Relaxed structures: Ba8SrPt4

One point defect at a time was put into Ba8SrPt4: Ba vacancy (site 1 of 4); Ba interstitial; C interstitial. The perfect cell has 26 atoms. Its lattice was held, and the atoms relaxed.

Ba8SrPt4 (P-1), relaxed in r2SCAN:
{"group": "P-1", "cell": {"a": 4.601, "b": 11.508, "c": 11.767, "alpha": 92.13, "beta": 101.27, "gamma": 101.53}, "sites": [["Ba", "2i", 0.0407, 0.6829, 0.3989], ["Ba", "2i", 0.3075, 0.3474, 0.2671], ["Ba", "2i", 0.3154, 0.9793, 0.6516], ["Ba", "2i", 0.3578, 0.6494, 0.0658], ["Pt", "2i", 0.1608, 0.4962, 0.8256], ["Pt", "2i", 0.322, 0.1738, 0.4701], ["Sr", "1a", 0, 0, 0]]}

Ba8SrPt4 (P-1), relaxed in PBEsol:
{"group": "P-1", "cell": {"a": 4.522, "b": 11.203, "c": 11.535, "alpha": 92.87, "beta": 101.3, "gamma": 101.64}, "sites": [["Ba", "2i", 0.0411, 0.6778, 0.4045], ["Ba", "2i", 0.3019, 0.3422, 0.2612], ["Ba", "2i", 0.319, 0.9844, 0.6533], ["Ba", "2i", 0.3606, 0.651, 0.07], ["Pt", "2i", 0.1619, 0.4979, 0.8263], ["Pt", "2i", 0.3198, 0.1731, 0.4667], ["Sr", "1a", 0, 0, 0]]}

A neutral Ba vacancy (site 1 of 4) in Ba8SrPt4 (P-1), 26-atom cell, relaxed in r2SCAN:
25
Lattice="0 -9.2026 0 11.2749 -2.3007 -0.1104 1.0284 2.3007 11.4943" pbc="T T T"
Sr 11.215 -6.901 -0.071
Ba 4.031 -6.898 0.681
Ba 4.04 -2.305 0.678
Pt 5.769 -4.598 1.945
Pt 5.759 -9.207 1.974
Ba 7.606 -6.908 3.03
Ba 7.662 -2.296 2.951
Ba 11.34 -4.604 3.847
Ba 11.401 -9.199 3.929
Ba 4.018 -4.58 4.585
Ba 4.018 -0.028 4.593
Pt 9.776 -2.293 5.333
Pt 9.793 -6.909 5.355
Pt 2.379 -2.304 5.874
Pt 2.537 -6.906 6.081
Ba 8.305 -9.207 6.871
Ba 8.301 -4.597 6.865
Ba 0.97 -4.568 7.469
Ba 0.955 -0.039 7.467
Ba 4.715 -6.906 8.408
Pt 6.582 -4.677 9.454
Pt 6.608 0.088 9.473
Ba 8.206 -2.309 10.613
Ba 8.324 -6.882 10.673
Sr 12.286 -0.001 11.36

A neutral Ba vacancy (site 1 of 4) in Ba8SrPt4 (P-1), 26-atom cell, relaxed in PBEsol:
25
Lattice="0 -9.0449 0 10.9727 -2.2612 -0.0267 1.0839 2.2612 11.2595" pbc="T T T"
Ba 3.916 -6.78 0.753
Ba 3.922 -2.265 0.754
Pt 5.637 -9.046 1.972
Pt 5.645 -4.521 1.958
Ba 7.516 -2.254 2.897
Ba 7.48 -6.791 2.957
Ba 11.115 -4.531 3.818
Ba 11.175 -9.038 3.899
Ba 4.008 -4.496 4.602
Ba 4 -0.03 4.597
Pt 9.569 -6.793 5.275
Pt 9.557 -2.253 5.25
Pt 2.35 -2.263 5.818
Pt 2.507 -6.786 6.008
Ba 8.077 -9.051 6.738
Ba 8.079 -4.519 6.73
Ba 0.936 -4.495 7.337
Ba 0.919 -0.03 7.329
Ba 4.589 -6.792 8.339
Pt 6.44 -4.585 9.304
Pt 6.467 0.075 9.329
Ba 8.073 -2.27 10.418
Ba 8.18 -6.763 10.462
Sr 12.045 -4.522 11.207
Sr 12.027 0 11.208

A neutral Ba interstitial in Ba8SrPt4 (P-1), 26-atom cell, relaxed in r2SCAN:
27
Lattice="0 -9.2026 0 11.2749 -2.3007 -0.1104 1.0284 2.3007 11.4943" pbc="T T T"
Sr 0.116 -0.079 0.061
Ba 4.239 -6.989 0.63
Ba 4.259 -2.388 0.615
Ba 8.496 -7.097 2.006
Pt 6.015 -9.133 2.055
Pt 6.01 -4.832 2.052
Ba 7.635 -2.38 3.18
Ba 11.469 -9.309 3.821
Ba 11.26 -4.673 3.835
Ba 3.535 -4.454 4.127
Ba 3.667 -0.286 4.235
Ba 6.232 -6.839 4.557
Pt 9.569 -7.011 5.048
Pt 9.951 -2.343 5.343
Pt 2.837 -6.942 5.813
Pt 2.361 -2.398 6.038
Ba 8.478 -9.321 6.827
Ba 8.7 -4.653 6.993
Ba 0.972 -4.786 7.353
Ba 1.098 0.033 7.441
Ba 4.898 -2.466 8.051
Ba 4.706 -6.966 8.429
Pt 6.613 -0.116 9.348
Pt 6.722 -4.708 9.382
Ba 8.389 -7.095 10.548
Ba 8.4 -2.319 10.597
Sr 1.507 -2.384 11.123

A neutral Ba interstitial in Ba8SrPt4 (P-1), 26-atom cell, relaxed in PBEsol:
27
Lattice="0 -9.0449 0 10.9727 -2.2612 -0.0267 1.0839 2.2612 11.2595" pbc="T T T"
Sr 0.101 -0.077 0.067
Ba 4.106 -6.864 0.702
Ba 4.142 -2.35 0.692
Pt 5.889 -8.977 2.041
Ba 8.324 -6.952 1.978
Pt 5.9 -4.753 2.035
Ba 7.511 -2.337 3.104
Ba 11.259 -9.131 3.783
Ba 11.053 -4.61 3.806
Ba 3.574 -4.343 4.184
Ba 3.629 -0.306 4.251
Ba 6.097 -6.776 4.471
Pt 9.373 -6.904 4.974
Pt 9.75 -2.299 5.247
Pt 2.792 -6.823 5.746
Pt 2.298 -2.355 6.025
Ba 8.232 -9.179 6.691
Ba 8.444 -4.568 6.828
Ba 0.901 -4.731 7.215
Ba 1.048 0.063 7.326
Ba 4.794 -2.417 7.973
Ba 4.61 -6.835 8.318
Pt 6.478 -0.109 9.217
Pt 6.587 -4.619 9.254
Ba 8.252 -6.964 10.359
Ba 8.268 -2.28 10.394
Sr 1.573 -2.35 10.818

A neutral C interstitial in Ba8SrPt4 (P-1), 26-atom cell, relaxed in r2SCAN:
27
Lattice="0 -9.2026 0 11.2749 -2.3007 -0.1104 1.0284 2.3007 11.4943" pbc="T T T"
Sr 10.988 -11.109 0.093
Sr 11.002 -7.282 0.084
Ba 4.075 -6.871 0.744
Ba 3.996 -2.343 0.759
C 9.702 -9.186 1.21
Pt 5.654 -9.221 1.978
Pt 5.881 -4.598 1.951
Ba 7.83 -7.094 2.811
Ba 7.815 -2.129 2.842
Ba 11.273 -9.199 3.714
Ba 11.415 -4.592 3.933
Ba 4.077 -4.616 4.572
Ba 4.007 0.003 4.609
Pt 9.774 -6.893 5.299
Pt 9.793 -2.296 5.337
Pt 2.522 -6.899 6.064
Pt 2.512 -2.312 6.08
Ba 8.28 -9.187 6.85
Ba 8.253 -4.605 6.76
Ba 0.896 -4.626 7.414
Ba 0.899 0.019 7.5
Ba 4.643 -6.881 8.445
Ba 4.654 -2.321 8.437
Pt 6.553 -4.6 9.436
Pt 6.5 -0.003 9.463
Ba 8.253 -2.292 10.623
Ba 8.408 -6.908 10.788

A neutral C interstitial in Ba8SrPt4 (P-1), 26-atom cell, relaxed in PBEsol:
27
Lattice="0 -9.0449 0 10.9727 -2.2612 -0.0267 1.0839 2.2612 11.2595" pbc="T T T"
Sr 10.751 -10.931 0.139
Sr 10.761 -7.148 0.13
Ba 3.959 -6.743 0.803
Ba 3.891 -2.311 0.818
C 9.489 -9.033 1.22
Pt 5.526 -9.061 1.98
Pt 5.763 -4.518 1.951
Ba 7.664 -6.967 2.773
Ba 7.657 -2.093 2.798
Ba 11.044 -9.04 3.716
Ba 11.174 -4.516 3.908
Ba 4.032 -4.532 4.55
Ba 3.97 0.002 4.593
Pt 9.547 -6.777 5.234
Pt 9.568 -2.257 5.264
Pt 2.483 -6.776 5.986
Pt 2.474 -2.275 6.007
Ba 8.026 -4.523 6.63
Ba 8.053 -9.034 6.719
Ba 0.865 -4.542 7.298
Ba 0.88 0.016 7.362
Ba 4.545 -2.282 8.347
Ba 4.53 -6.761 8.351
Pt 6.43 -4.522 9.292
Pt 6.377 -0.003 9.318
Ba 8.134 -2.253 10.421
Ba 8.254 -6.792 10.579
